Relaxed structures: Cu2ZnSiSe4

In Cu2ZnSiSe4, one Si atom in 4 was replaced by Mn or Ni. All runs used one cell of 32 atoms, in which the atoms and the lattice relaxed.

Mn substituting for Si in Cu2ZnSiSe4 (Pmn21), 1 in 4, spin-polarized, relaxed in r2SCAN:
32
Lattice="0 6.7821 6.4939 0 -6.7605 6.4713 7.7777 0.0108 6.4826" pbc="T T T"
Zn 0 -2.414 3.226
Cu 1.991 1.154 3.26
Se 2.004 -1.134 4.082
Se 0 2.185 4.182
Mn 0 -4.56 6.523
Cu 1.899 -1.15 6.499
Cu 5.787 -1.134 6.501
Si 0 2.28 6.495
Zn 3.911 2.332 6.559
Se 0 4.461 7.237
Se 0 -2.269 7.342
Se 1.856 1.143 7.271
Se 1.987 -5.699 7.369
Se 5.791 1.073 7.38
Se 3.858 -2.166 7.466
Zn 0 -2.268 9.75
Cu 1.959 1.208 9.665
Cu 5.786 1.165 9.742
Si 3.891 -2.222 9.784
Si 3.886 4.549 9.796
Se 3.906 -4.393 10.544
Se 2.05 -1.066 10.572
Se 5.774 -1.123 10.565
Se 0 2.142 10.582
Se 3.872 2.378 10.555
Se 5.728 5.705 10.583
Cu 1.991 -1.123 12.983
Cu 5.879 -1.139 12.982
Zn 3.867 2.343 13.041
Se 5.921 1.154 13.753
Se 3.92 -2.155 13.948
Cu 5.818 1.219 16.148

Mn substituting for Si in Cu2ZnSiSe4 (Pmn21), 1 in 4, spin-polarized, relaxed in PBEsol:
32
Lattice="0 6.7004 6.4334 0 -6.6808 6.4128 7.7318 0.0098 6.4231" pbc="T T T"
Zn 0 -2.386 3.214
Cu 1.976 1.145 3.219
Se 1.982 -1.103 4.05
Se 0 2.143 4.124
Cu 1.878 -1.151 6.429
Cu 5.766 -1.117 6.439
Si 0 2.255 6.439
Mn 0 -4.515 6.474
Zn 3.873 2.31 6.492
Se 1.852 1.104 7.225
Se 0 4.435 7.189
Se 1.935 -5.605 7.284
Se 0 -2.293 7.254
Se 5.797 1.086 7.295
Se 3.837 -2.117 7.372
Cu 1.936 1.197 9.584
Cu 5.756 1.155 9.642
Zn 0 -2.248 9.666
Si 3.866 -2.197 9.694
Si 3.866 4.493 9.704
Se 3.882 -4.375 10.44
Se 5.75 -1.093 10.473
Se 2.018 -1.04 10.483
Se 0 2.098 10.547
Se 3.85 2.316 10.45
Se 5.714 5.651 10.493
Cu 1.966 -1.107 12.862
Cu 5.853 -1.141 12.853
Zn 3.859 2.32 12.916
Se 5.88 1.114 13.648
Se 3.895 -2.107 13.795
Cu 5.796 1.207 16.007

Mn substituting for Si in Cu2ZnSiSe4 (Pmn21), 1 in 4, spin-polarized, relaxed in HSE06:
32
Lattice="0 6.8572 6.5412 0 -6.8246 6.5072 7.8103 0.0163 6.5242" pbc="T T T"
Zn 0 -2.456 3.232
Cu 2.007 1.169 3.289
Se 2.016 -1.161 4.087
Se 0 2.226 4.231
Cu 1.904 -1.153 6.535
Cu 5.8 -1.139 6.548
Si 0 2.315 6.53
Mn 0 -4.609 6.565
Zn 3.92 2.374 6.61
Se 1.845 1.176 7.296
Se 0 4.484 7.277
Se 2.02 -5.754 7.412
Se 0 -2.29 7.405
Se 5.79 1.087 7.429
Se 3.864 -2.187 7.538
Cu 1.979 1.226 9.719
Zn 0 -2.285 9.822
Si 3.912 -2.234 9.848
Cu 5.803 1.186 9.813
Si 3.898 4.607 9.865
Se 3.934 -4.395 10.612
Se 2.079 -1.085 10.631
Se 5.795 -1.145 10.611
Se 0 2.164 10.643
Se 3.877 2.446 10.629
Se 5.732 5.756 10.648
Cu 2.01 -1.123 13.072
Cu 5.906 -1.137 13.059
Zn 3.891 2.39 13.134
Se 5.965 1.193 13.821
Se 3.946 -2.171 14.062
Cu 5.831 1.243 16.243

Ni substituting for Si in Cu2ZnSiSe4 (Pmn21), 1 in 4, spin-polarized, relaxed in r2SCAN:
32
Lattice="0 6.7608 6.4606 0 -6.7471 6.4463 7.7334 0.0069 6.4535" pbc="T T T"
Zn 0 -2.425 3.248
Cu 1.977 1.161 3.205
Se 1.998 -1.115 4.058
Se 0 2.171 4.164
Ni 0 -4.549 6.52
Cu 1.873 -1.158 6.469
Cu 5.766 -1.126 6.474
Si 0 2.269 6.469
Zn 3.913 2.313 6.532
Se 0 4.439 7.23
Se 1.89 -5.663 7.301
Se 0 -2.353 7.252
Se 1.848 1.128 7.258
Se 5.843 1.091 7.308
Se 3.838 -2.161 7.423
Cu 1.911 1.214 9.647
Zn 0 -2.292 9.664
Si 3.864 -2.218 9.739
Cu 5.756 1.168 9.658
Si 3.869 4.536 9.746
Se 3.881 -4.387 10.495
Se 2.018 -1.074 10.519
Se 5.736 -1.108 10.511
Se 3.852 2.367 10.502
Se 5.716 5.68 10.526
Se 0 2.145 10.655
Cu 5.861 -1.151 12.923
Cu 1.968 -1.119 12.927
Zn 3.821 2.319 12.985
Se 5.885 1.135 13.711
Se 3.895 -2.154 13.876
Cu 5.823 1.221 16.1

Ni substituting for Si in Cu2ZnSiSe4 (Pmn21), 1 in 4, spin-polarized, relaxed in PBEsol:
32
Lattice="0 6.6894 6.4133 0 -6.6646 6.3874 7.7075 0.0124 6.4003" pbc="T T T"
Zn 0 -2.406 3.218
Cu 1.97 1.147 3.187
Se 1.974 -1.092 4.034
Se 0 2.138 4.104
Cu 1.859 -1.141 6.417
Cu 5.749 -1.1 6.418
Si 0 2.258 6.414
Ni 0 -4.51 6.466
Zn 3.894 2.291 6.483
Se 1.872 -5.581 7.24
Se 0 -2.339 7.174
Se 1.848 1.107 7.211
Se 0 4.432 7.175
Se 3.825 -2.108 7.334
Se 5.835 1.096 7.252
Zn 0 -2.248 9.576
Cu 1.902 1.214 9.568
Cu 5.737 1.159 9.587
Si 3.852 -2.183 9.658
Si 3.856 4.494 9.671
Se 3.87 -4.361 10.403
Se 5.733 -1.079 10.434
Se 1.998 -1.036 10.44
Se 3.838 2.316 10.416
Se 5.709 5.641 10.453
Se 0 2.104 10.587
Cu 1.959 -1.088 12.818
Cu 5.849 -1.129 12.817
Zn 3.813 2.304 12.883
Se 5.859 1.119 13.611
Se 3.883 -2.096 13.734
Cu 5.805 1.227 15.968
